Relaxed structures: NbMo2S3Se3

Biaxial strain was applied to NbMo2S3Se3 in the (0001) plane. Positive strain is tensile. Indices refer to the conventional cell of the ordered crystal (P3m1). The atoms and the rest of the lattice relaxed, so that the only stress is the imposed one.

NbMo2S3Se3 (P3m1), +0.75% biaxial strain in the (0001) plane, relaxed in r2SCAN+D3(BJ) (VASP):
{"group": "P3m1", "cell": {"a": 3.317, "c": 18.552}, "sites": [["Mo", "1a", 0, 0, 0.989], ["Mo", "1c", "2/3", "1/3", 0.6737], ["Nb", "1b", "1/3", "2/3", 0.3401], ["S", "1a", 0, 0, 0.4226], ["S", "1b", "1/3", "2/3", 0.7536], ["S", "1c", "2/3", "1/3", 0.9091], ["Se", "1a", 0, 0, 0.247], ["Se", "1b", "1/3", "2/3", 0.5838], ["Se", "1c", "2/3", "1/3", 0.079]]}

NbMo2S3Se3 (P3m1), +0.75% biaxial strain in the (0001) plane, relaxed in PBE+D3(BJ) (GPAW):
{"group": "P3m1", "cell": {"a": 3.289, "c": 18.099}, "sites": [["Mo", "1a", 0, 0, 0.989], ["Mo", "1c", "2/3", "1/3", 0.6738], ["Nb", "1b", "1/3", "2/3", 0.34], ["S", "1a", 0, 0, 0.4254], ["S", "1b", "1/3", "2/3", 0.7564], ["S", "1c", "2/3", "1/3", 0.9066], ["Se", "1a", 0, 0, 0.2437], ["Se", "1b", "1/3", "2/3", 0.5808], ["Se", "1c", "2/3", "1/3", 0.0822]]}

NbMo2S3Se3 (P3m1), +1.5% biaxial strain in the (0001) plane, relaxed in r2SCAN+D3(BJ) (VASP):
{"group": "P3m1", "cell": {"a": 3.342, "c": 18.492}, "sites": [["Mo", "1a", 0, 0, 0.989], ["Mo", "1c", "2/3", "1/3", 0.6737], ["Nb", "1b", "1/3", "2/3", 0.3401], ["S", "1a", 0, 0, 0.4223], ["S", "1b", "1/3", "2/3", 0.7535], ["S", "1c", "2/3", "1/3", 0.9093], ["Se", "1a", 0, 0, 0.2471], ["Se", "1b", "1/3", "2/3", 0.584], ["Se", "1c", "2/3", "1/3", 0.0789]]}

NbMo2S3Se3 (P3m1), +1.5% biaxial strain in the (0001) plane, relaxed in PBE+D3(BJ) (GPAW):
{"group": "P3m1", "cell": {"a": 3.314, "c": 18.04}, "sites": [["Mo", "1a", 0, 0, 0.9892], ["Mo", "1c", "2/3", "1/3", 0.6738], ["Nb", "1b", "1/3", "2/3", 0.3399], ["S", "1a", 0, 0, 0.4251], ["S", "1b", "1/3", "2/3", 0.7562], ["S", "1c", "2/3", "1/3", 0.9069], ["Se", "1a", 0, 0, 0.2437], ["Se", "1b", "1/3", "2/3", 0.5809], ["Se", "1c", "2/3", "1/3", 0.0823]]}

NbMo2S3Se3 (P3m1), +2.25% biaxial strain in the (0001) plane, relaxed in r2SCAN+D3(BJ) (VASP):
{"group": "P3m1", "cell": {"a": 3.367, "c": 18.435}, "sites": [["Mo", "1a", 0, 0, 0.9891], ["Mo", "1c", "2/3", "1/3", 0.6738], ["Nb", "1b", "1/3", "2/3", 0.34], ["S", "1a", 0, 0, 0.422], ["S", "1b", "1/3", "2/3", 0.7534], ["S", "1c", "2/3", "1/3", 0.9095], ["Se", "1a", 0, 0, 0.2471], ["Se", "1b", "1/3", "2/3", 0.5841], ["Se", "1c", "2/3", "1/3", 0.0789]]}

NbMo2S3Se3 (P3m1), +2.25% biaxial strain in the (0001) plane, relaxed in PBE+D3(BJ) (GPAW):
{"group": "P3m1", "cell": {"a": 3.338, "c": 17.972}, "sites": [["Mo", "1a", 0, 0, 0.9894], ["Mo", "1c", "2/3", "1/3", 0.6737], ["Nb", "1b", "1/3", "2/3", 0.3398], ["S", "1a", 0, 0, 0.4247], ["S", "1b", "1/3", "2/3", 0.756], ["S", "1c", "2/3", "1/3", 0.9073], ["Se", "1a", 0, 0, 0.2437], ["Se", "1b", "1/3", "2/3", 0.5809], ["Se", "1c", "2/3", "1/3", 0.0824]]}

NbMo2S3Se3 (P3m1), +2.25% biaxial strain in the (0001) plane, other dimensions held, relaxed in r2SCAN+D3(BJ) (VASP):
{"group": "P3m1", "cell": {"a": 3.367, "c": 18.617}, "sites": [["Mo", "1a", 0, 0, 0.9891], ["Mo", "1c", "2/3", "1/3", 0.6736], ["Nb", "1b", "1/3", "2/3", 0.3401], ["S", "1a", 0, 0, 0.4214], ["S", "1b", "1/3", "2/3", 0.7526], ["S", "1c", "2/3", "1/3", 0.9102], ["Se", "1a", 0, 0, 0.2481], ["Se", "1b", "1/3", "2/3", 0.5848], ["Se", "1c", "2/3", "1/3", 0.078]]}

NbMo2S3Se3 (P3m1), +2.25% biaxial strain in the (0001) plane, other dimensions held, relaxed in PBE+D3(BJ) (GPAW):
{"group": "P3m1", "cell": {"a": 3.338, "c": 18.154}, "sites": [["Mo", "1a", 0, 0, 0.9892], ["Mo", "1c", "2/3", "1/3", 0.6737], ["Nb", "1b", "1/3", "2/3", 0.3401], ["S", "1a", 0, 0, 0.4242], ["S", "1b", "1/3", "2/3", 0.7552], ["S", "1c", "2/3", "1/3", 0.9077], ["Se", "1a", 0, 0, 0.2448], ["Se", "1b", "1/3", "2/3", 0.5817], ["Se", "1c", "2/3", "1/3", 0.0813]]}
